Triclinic C16Co2F24Se8 from first principles

This crystal was derived from C16Co2F24S8 (P-1) by replacing S by Se.

How was it computed?
r2SCAN+rVV10: meta-GGA DFT (our DFT code), gave the structure
HSE06: hybrid DFT (VASP), at the r2SCAN+rVV10 geometry

Computing times, on virtual CPUs of a shared AMD EPYC server
Method | k-points | One run
r2SCAN+rVV10 (our DFT code) | 3×2×2 | 89 s on 8 CPUs
r2SCAN+rVV10 (VASP) | 3×2×2 | not given
r2SCAN (our DFT code) | 3×2×2 | 96 s on 4 CPUs
HSE06 (VASP) | 2×1×1 | not given
r2SCAN0 (our DFT code) | 2×1×1 | 2.6 min on 4 CPUs
PBEsol+DMFT (w2dynamics) | 4×4×4 | not given
One run is the wall time to compute the 50-atom cell from scratch, at fixed geometry with those k-points, plus any analysis of its bands, orbitals and charges, which differs between methods. DMFT's k-points and times are for primitive cells, which can have fewer atoms, and one run covers its bands and all the iterations of its loop.

The formation energy's elemental references include diamond-cubic C. Bulk C16Co2F24Se8 was computed with parallel spins. At its relaxed geometry under rVV10, one antiparallel start ends within 15 meV per magnetic atom, so the true order is left open. That test may not hold for r2SCAN+rVV10, which finds much larger moments.

What does the calculation predict?
Property | r2SCAN+rVV10 | HSE06
Band gap (eV) | 0.53 | 1.07
Formation energy (eV/atom) | −1.062 | n/a
Spin moment per atom (μB) | 0.04 | 0.04
Volume per atom (Å³) | 14.60 | n/a

In r2SCAN+rVV10 the valence edge is mainly Se p and Co d; the conduction edge is mainly Co d. r2SCAN0 typically makes a semiconductor's gap 0.7 eV too wide. The hybrid r2SCAN0 in our DFT code disagrees on the band gap, giving 1.66 eV. PBEsol+SOC in the program VASP disagrees on the band gap, giving 0.10 eV. LMBJ in the program VASP has no result, as it failed a test of convergence. Dynamical mean-field theory (PBEsol+DMFT in w2dynamics; U = 8.1 eV and J = 0.88 eV on Co d; a static U of 12 eV on F p and 3 eV on Se p) describes the paramagnet at 600 K. Such results depend on U and J, and some true Mott insulators stay metals. The paramagnet is a semimetal, or has a gap too narrow to survive at this temperature. It has no large unscreened d moment.

What is known of its stability?
At 0 K, rVV10 in our DFT code finds it unstable, with imaginary vibration at the zone centre (down to 98i cm⁻¹).

Where are the atoms?
The crystal is triclinic (P-1). Its primitive cell in extended XYZ format, in Å:
50
Lattice="7.9988 -0.1649 0.2549 -1.9938 9.6054 0.32 -1.1811 -2.3223 9.4088" pbc="T T T"
C -0.058 0.329 3.449
C 4.882 6.789 6.534
C 1.246 -0.058 3.365
C 3.578 7.176 6.618
C 6.801 -0.499 2.955
C -1.977 7.618 7.029
C -0.239 8.417 2.817
C 5.063 -1.298 7.167
C 2.833 3.692 8.046
C 1.991 3.427 1.937
C 1.546 4.086 8.164
C 3.278 3.033 1.819
C 3.908 3.864 9.096
C 0.916 3.254 0.888
C 0.995 4.816 9.378
C 3.829 2.303 0.606
F 6.767 -0.149 1.67
F -1.943 7.267 8.314
F 4.89 7.764 3.331
F -0.066 -0.646 6.653
F 5.615 -0.163 3.495
F -0.791 7.282 6.488
F -0.865 8.356 1.641
F 5.689 -1.238 8.343
F -0.389 7.219 3.422
F 5.213 -0.101 6.562
F 1.074 8.558 2.567
F 3.749 -1.439 7.417
F 4.942 3.036 8.869
F -0.118 4.083 1.115
F 4.634 5.921 0.922
F 0.19 1.197 9.062
F 4.403 5.11 9.102
F 0.421 2.008 0.882
F 1.9 6.275 0.969
F 2.924 0.843 9.015
F 3.036 8.048 0.437
F 1.788 -0.93 9.546
F -0.14 5.453 9.084
F 4.964 1.665 0.9
Se -0.544 1.751 4.549
Se 5.367 5.368 5.435
Se 2.544 0.751 4.422
Se 2.28 6.367 5.562
Se 3.416 2.88 6.441
Se 1.408 4.239 3.543
Se 0.285 3.814 6.812
Se 4.539 3.304 3.172
Co 1.455 2.568 5.272
Co 3.369 4.55 4.712